Relaxed structures: SrAu8Ag3

The amount of Li in SrAu8Ag3 was varied, by putting it in place of one Ag atom (next to 4 Ag and 12 Au) in cells of 36 and 24 atoms. In each cell the atoms and the lattice relaxed.

SrAu8Ag3 (Cm), relaxed in HSE06:
{"group": "Cm", "cell": {"a": 9.568, "b": 5.516, "c": 9.683, "beta": 109.34}, "sites": [["Ag", "2a", 0.1081, 0.5, 0.8245], ["Ag", "2a", 0.1297, 0, 0.3913], ["Ag", "2a", 0.4982, 0, 0.4926], ["Au", "2a", 0.0626, 0, 0.6854], ["Au", "2a", 0.065, 0.5, 0.1969], ["Au", "2a", 0.3129, 0, 0.9395], ["Au", "2a", 0.3137, 0.5, 0.4405], ["Au", "4b", 0.3113, 0.2488, 0.6853], ["Au", "4b", 0.3161, 0.249, 0.197], ["Sr", "2a", 0.0005, 0, 0.0015]]}

Li substituting for Ag (next to 4 Ag and 12 Au) in SrAu8Ag3 (Cm), 11.1% Li, relaxed in r2SCAN:
36
Lattice="-8.2738 -4.7713 0.0118 0.0048 -9.551 -0.0118 -2.7791 1.6045 9.0702" pbc="T T T"
Au -8.284 -7.953 0.536
Au -5.523 -3.172 0.536
Au -2.744 -7.964 0.562
Ag -8.279 -11.15 1.643
Ag -5.498 -6.374 1.64
Ag -2.753 -1.577 1.643
Au -6.905 -8.747 2.827
Au -8.265 -6.377 2.847
Au -6.878 -3.976 2.847
Au -4.146 -3.968 2.827
Au -5.514 -11.144 2.852
Au -1.373 -8.755 2.863
Au -4.122 -8.749 2.865
Au -2.753 -6.378 2.865
Au -1.374 -3.975 2.852
Ag -8.29 -11.131 4.603
Ag -2.774 -1.578 4.603
Li -5.527 -6.357 4.687
Au -5.553 -9.501 5.062
Au -8.218 -4.803 5.075
Au -2.818 -4.762 5.062
Ag -8.341 -7.985 5.505
Ag -2.697 -7.991 5.5
Ag -5.524 -3.107 5.505
Au -9.671 -10.334 7.259
Au -6.922 -10.33 7.264
Au -5.535 -7.938 7.295
Au -9.682 -5.558 7.254
Au -6.913 -5.557 7.331
Au -4.163 -5.56 7.295
Au -8.297 -3.159 7.254
Au -2.784 -3.162 7.264
Au -4.155 -0.78 7.259
Sr -8.3 -7.943 9.051
Sr -11.043 -3.173 9.058
Sr -5.54 -3.162 9.051

Li substituting for Ag (next to 4 Ag and 12 Au) in SrAu8Ag3 (Cm), 11.1% Li, relaxed in PBEsol:
36
Lattice="-8.1914 -4.7249 0.0088 0.0038 -9.4564 -0.0088 -2.7463 1.5856 8.9695" pbc="T T T"
Au -8.2 -7.877 0.533
Au -5.466 -3.142 0.533
Au -2.721 -7.883 0.551
Ag -8.194 -11.037 1.61
Ag -5.447 -6.309 1.598
Ag -2.726 -1.567 1.61
Au -5.457 -11.038 2.824
Au -6.835 -8.664 2.804
Au -4.08 -8.665 2.83
Au -1.362 -8.668 2.827
Au -8.184 -6.315 2.821
Au -2.723 -6.315 2.83
Au -6.81 -3.936 2.821
Au -4.102 -3.93 2.804
Au -1.357 -3.936 2.824
Ag -8.204 -11.027 4.544
Ag -2.74 -1.563 4.544
Li -5.47 -6.296 4.594
Au -5.485 -9.421 5.009
Au -8.158 -4.744 5.02
Au -2.771 -4.721 5.009
Ag -8.254 -7.912 5.455
Ag -2.671 -7.912 5.45
Ag -5.463 -3.077 5.455
Au -9.572 -10.235 7.188
Au -6.852 -10.231 7.184
Au -5.477 -7.862 7.215
Au -9.582 -5.507 7.182
Au -6.841 -5.505 7.242
Au -4.118 -5.507 7.215
Au -8.209 -3.13 7.182
Au -2.753 -3.132 7.184
Au -4.109 -0.774 7.188
Sr -8.213 -7.868 8.953
Sr -10.93 -3.144 8.96
Sr -5.48 -3.135 8.953

Li substituting for Ag (next to 4 Ag and 12 Au) in SrAu8Ag3 (Cm), 11.1% Li, relaxed in HSE06:
36
Lattice="-8.3034 -4.7865 0.0133 0.0064 -9.5842 -0.0133 -2.7918 1.6119 9.0998" pbc="T T T"
Au -8.309 -7.982 0.552
Au -2.759 -7.987 0.556
Au -5.539 -3.184 0.552
Ag -8.304 -11.183 1.585
Ag -5.524 -6.391 1.616
Ag -2.764 -1.588 1.585
Au -5.533 -11.183 2.865
Au -6.93 -8.777 2.855
Au -4.138 -8.779 2.868
Au -1.382 -8.782 2.856
Au -8.299 -6.395 2.87
Au -2.764 -6.397 2.868
Au -6.908 -3.986 2.87
Au -4.16 -3.981 2.855
Au -1.379 -3.988 2.865
Ag -8.32 -11.17 4.597
Ag -2.783 -1.58 4.597
Li -5.547 -6.378 4.672
Au -5.553 -9.549 5.085
Au -8.288 -4.795 5.097
Au -2.804 -4.788 5.085
Ag -8.35 -8.001 5.545
Ag -2.728 -8.006 5.531
Ag -5.543 -3.139 5.545
Au -9.706 -10.367 7.306
Au -6.949 -10.363 7.293
Au -5.556 -7.964 7.316
Au -9.718 -5.576 7.296
Au -6.937 -5.575 7.333
Au -4.178 -5.577 7.316
Au -8.327 -3.167 7.296
Au -2.797 -3.172 7.293
Au -4.172 -0.781 7.306
Sr -8.33 -7.965 9.086
Sr -11.085 -3.181 9.097
Sr -5.564 -3.174 9.086

Li substituting for Ag (next to 4 Ag and 12 Au) in SrAu8Ag3 (Cm), 16.7% Li, relaxed in r2SCAN:
24
Lattice="-2.7521 -4.7668 0 5.5063 -0.0012 0.0072 2.7769 -1.6033 18.1782" pbc="T T T"
Au -0.001 -3.178 0.544
Ag 2.746 -1.585 1.632
Au -1.373 -3.965 2.85
Au 1.365 -3.966 2.862
Au -0.005 -1.595 2.85
Ag 2.768 -1.598 4.622
Au 2.758 -4.77 5.08
Ag 0.003 -3.179 5.517
Au 2.774 -3.183 7.296
Au 1.403 -0.81 7.277
Au 4.144 -0.81 7.296
Sr 0.015 -3.186 9.071
Au 2.77 -1.599 9.635
Ag 2.76 -4.771 10.723
Au 0.007 -4.782 11.946
Au 1.393 -2.382 11.946
Au 4.128 -2.383 11.964
Li 2.781 -4.783 13.759
Au 5.526 -3.191 14.175
Ag 2.77 -1.599 14.634
Au 1.412 -3.993 16.373
Au 4.156 -3.994 16.389
Au 5.536 -1.602 16.389
Sr 2.776 -1.603 18.156

Li substituting for Ag (next to 4 Ag and 12 Au) in SrAu8Ag3 (Cm), 16.7% Li, relaxed in PBEsol:
24
Lattice="-2.7256 -4.7209 0 5.4516 -0.0002 0.0056 2.744 -1.5842 17.9849" pbc="T T T"
Au 0 -3.147 0.542
Ag 2.723 -1.572 1.609
Au -1.355 -3.929 2.826
Au 1.354 -3.929 2.834
Au -0.001 -1.583 2.826
Ag 2.736 -1.579 4.567
Au 2.731 -4.724 5.028
Ag -0.001 -3.147 5.467
Au 2.738 -3.147 7.217
Au 1.381 -0.797 7.209
Au 4.094 -0.798 7.217
Sr 0.01 -3.153 8.974
Au 2.738 -1.581 9.532
Ag 2.733 -4.725 10.57
Au 0.008 -4.736 11.82
Au 1.379 -2.36 11.82
Au 4.088 -2.36 11.832
Li 2.742 -4.73 13.582
Au 5.468 -3.157 14.026
Ag 2.737 -1.58 14.486
Au 1.389 -3.949 16.21
Au 4.107 -3.95 16.219
Au 5.474 -1.582 16.219
Sr 2.744 -1.584 17.968

Li substituting for Ag (next to 4 Ag and 12 Au) in SrAu8Ag3 (Cm), 16.7% Li, relaxed in HSE06:
24
Lattice="-2.7618 -4.7836 0 5.5252 -0.0009 0.0061 2.7827 -1.6066 18.2342" pbc="T T T"
Au -0.001 -3.189 0.553
Ag 2.757 -1.592 1.575
Au -1.376 -3.98 2.865
Au 1.372 -3.981 2.873
Au -0.003 -1.602 2.865
Ag 2.772 -1.6 4.613
Au 2.766 -4.786 5.101
Ag 0.002 -3.19 5.553
Au 2.779 -3.191 7.323
Au 1.404 -0.81 7.31
Au 4.153 -0.811 7.323
Sr 0.012 -3.196 9.105
Au 2.777 -1.603 9.672
Ag 2.768 -4.787 10.71
Au 0.007 -4.798 11.989
Au 1.397 -2.391 11.989
Au 4.143 -2.392 12.003
Li 2.786 -4.797 13.778
Au 5.543 -3.2 14.224
Ag 2.776 -1.603 14.692
Au 1.412 -4.004 16.434
Au 4.165 -4.005 16.447
Au 5.551 -1.605 16.447
Sr 2.782 -1.606 18.218
